Relaxed structures: SnSbSe2

Biaxial strain was applied to SnSbSe2 in the (001) plane. Positive strain is tensile. Indices refer to the conventional cell of the ordered crystal (P21/m). The atoms and the rest of the lattice relaxed, so that the only stress is the imposed one.

SnSbSe2 (P21/m), unstable to distortion according to a learned potential, relaxed in PBEsol (VASP):
{"group": "P2_1/m", "cell": {"a": 4.714, "b": 4.073, "c": 11.055, "beta": 92.48}, "sites": [["Sb", "2e", 0.3374, 0.75, 0.5805], ["Se", "2e", 0.0716, 0.75, 0.3607], ["Se", "2e", 0.4375, 0.75, 0.8534], ["Sn", "2e", 0.1876, 0.75, 0.0959]]}

SnSbSe2 (P21/m), -0.5% biaxial strain in the (001) plane, relaxed in r2SCAN (VASP):
{"group": "P2_1/m", "cell": {"a": 5.032, "b": 4.095, "c": 11.261, "beta": 92.45}, "sites": [["Sb", "2e", 0.3178, 0.75, 0.5608], ["Se", "2e", 0.0597, 0.75, 0.3589], ["Se", "2e", 0.4575, 0.75, 0.855], ["Sn", "2e", 0.2117, 0.75, 0.0753]]}

SnSbSe2 (P21/m), -0.5% biaxial strain in the (001) plane, relaxed in PBEsol (VASP):
{"group": "P2_1/m", "cell": {"a": 4.69, "b": 4.054, "c": 11.087, "beta": 92.41}, "sites": [["Sb", "2e", 0.3391, 0.75, 0.5823], ["Se", "2e", 0.0745, 0.75, 0.3615], ["Se", "2e", 0.4345, 0.75, 0.8535], ["Sn", "2e", 0.1857, 0.75, 0.0976]]}

SnSbSe2 (P21/m), -1% biaxial strain in the (001) plane, relaxed in r2SCAN (VASP):
{"group": "P2_1/m", "cell": {"a": 5.007, "b": 4.075, "c": 11.298, "beta": 92.49}, "sites": [["Sb", "2e", 0.3185, 0.75, 0.5619], ["Se", "2e", 0.0622, 0.75, 0.3595], ["Se", "2e", 0.454, 0.75, 0.8552], ["Sn", "2e", 0.2115, 0.75, 0.0763]]}

SnSbSe2 (P21/m), -1% biaxial strain in the (001) plane, relaxed in PBEsol (VASP):
{"group": "P2_1/m", "cell": {"a": 4.666, "b": 4.033, "c": 11.118, "beta": 92.3}, "sites": [["Sb", "2e", 0.3413, 0.75, 0.5846], ["Se", "2e", 0.0775, 0.75, 0.3623], ["Se", "2e", 0.4315, 0.75, 0.8537], ["Sn", "2e", 0.1831, 0.75, 0.0998]]}

SnSbSe2 (P21/m), -1.5% biaxial strain in the (001) plane, relaxed in r2SCAN (VASP) (doubtful):
{"group": "P2_1/m", "cell": {"a": 4.981, "b": 4.054, "c": 11.31, "beta": 92.53}, "sites": [["Sb", "2e", 0.3194, 0.75, 0.563], ["Se", "2e", 0.0641, 0.75, 0.3597], ["Se", "2e", 0.4503, 0.75, 0.8551], ["Sn", "2e", 0.2112, 0.75, 0.0779]]}

SnSbSe2 (P21/m), -1.5% biaxial strain in the (001) plane, relaxed in PBEsol (VASP):
{"group": "P2_1/m", "cell": {"a": 4.642, "b": 4.013, "c": 11.148, "beta": 92.04}, "sites": [["Sb", "2e", 0.3454, 0.75, 0.5888], ["Se", "2e", 0.0811, 0.75, 0.3631], ["Se", "2e", 0.4312, 0.75, 0.8535], ["Sn", "2e", 0.176, 0.75, 0.1035]]}

SnSbSe2 (P21/m), -1.5% biaxial strain in the (001) plane, other dimensions held, relaxed in r2SCAN (VASP):
{"group": "P2_1/m", "cell": {"a": 4.982, "b": 4.054, "c": 11.22, "beta": 92.37}, "sites": [["Sb", "2e", 0.3199, 0.75, 0.5634], ["Se", "2e", 0.0635, 0.75, 0.3586], ["Se", "2e", 0.4511, 0.75, 0.8543], ["Sn", "2e", 0.2094, 0.75, 0.0798]]}

SnSbSe2 (P21/m), -1.5% biaxial strain in the (001) plane, other dimensions held, relaxed in PBEsol (VASP):
{"group": "P2_1/m", "cell": {"a": 4.642, "b": 4.013, "c": 11.055, "beta": 92.43}, "sites": [["Sb", "2e", 0.3479, 0.75, 0.5893], ["Se", "2e", 0.0775, 0.75, 0.3622], ["Se", "2e", 0.4356, 0.75, 0.8538], ["Sn", "2e", 0.1709, 0.75, 0.1032]]}
